Crystal record: RuRhAl2 (P2/m)

This crystal was derived from RuRhAl2 (Pm; itself made from RuAl by substitution) by rearranging the Ru and Rh atoms into a pattern of space group P2/m.

We optimised the atoms and lattice with plane-wave r2SCAN in VASP, keeping the symmetry. For comparison we relaxed it with PBE (GPAW), the machine-learned potential SevenNet-l3i5 and PBEsol (VASP).

Computing times, on virtual CPUs of a shared server
Method | k-points | One run
r2SCAN (VASP) | 6×7×4 | not given
r2SCAN (GPAW) | 6×7×4 | 4 min on 8 CPUs
PBE (GPAW) | 6×7×4 | 2.2 min on 8 CPUs
PBEsol (VASP) | 6×7×4 | not given
rSCAN (GPAW) | 6×7×4 | 4.5 min on 8 CPUs
SevenNet-l3i5 | n/a | 1.2 s on 1 CPU
One run is the wall time to compute the 12-atom cell from scratch, at fixed geometry with those k-points, plus any analysis of its bands, orbitals and charges, which differs between methods.

The density of states is a broadened average over interpolated bands, and can be 20% or more from the value at the Fermi level itself.

The crystal is monoclinic (P2/m). Its primitive cell in extended XYZ format, in Å:
12
Lattice="-5.1559 -0.0002 0.0031 -0.0002 4.2138 0.0001 0.005 0.0002 -7.2896" pbc="T T T"
Al -0.032 0 -0.057
Al -3.474 2.107 -1.272
Al -1.731 0 -2.45
Al -5.144 2.107 -3.624
Al -3.43 0 -4.842
Al -1.729 2.107 -6.094
Ru -0.905 2.107 -1.203
Ru -4.309 0 -2.448
Ru -2.557 2.107 -3.696
Rh -0.841 0 -4.91
Rh -4.307 2.107 -6.093
Rh -2.617 0 -7.278

Property | Method and value
Formation energy (eV/atom) | r2SCAN gives −0.999, PBE gives −0.879, SevenNet-l3i5 gives −0.939, PBEsol gives −0.892
Volume per atom (Å³) | r2SCAN gives 13.20, PBE gives 13.57, SevenNet-l3i5 gives 13.48, PBEsol gives 13.14
Bulk modulus (GPa) | SevenNet-l3i5 gives 203
Density of states within 0.4 eV of E_F (states/eV per atom) | r2SCAN gives 0.32, PBE gives 0.38, PBEsol gives 0.37

It has no band gap in r2SCAN, and the states at the Fermi level are mainly Ru d and Rh d.

At 0 K, SevenNet-l3i5 finds no imaginary vibration in a supercell of 48 atoms. In r2SCAN another ordering, of space group Pm, lies 4 meV/atom lower.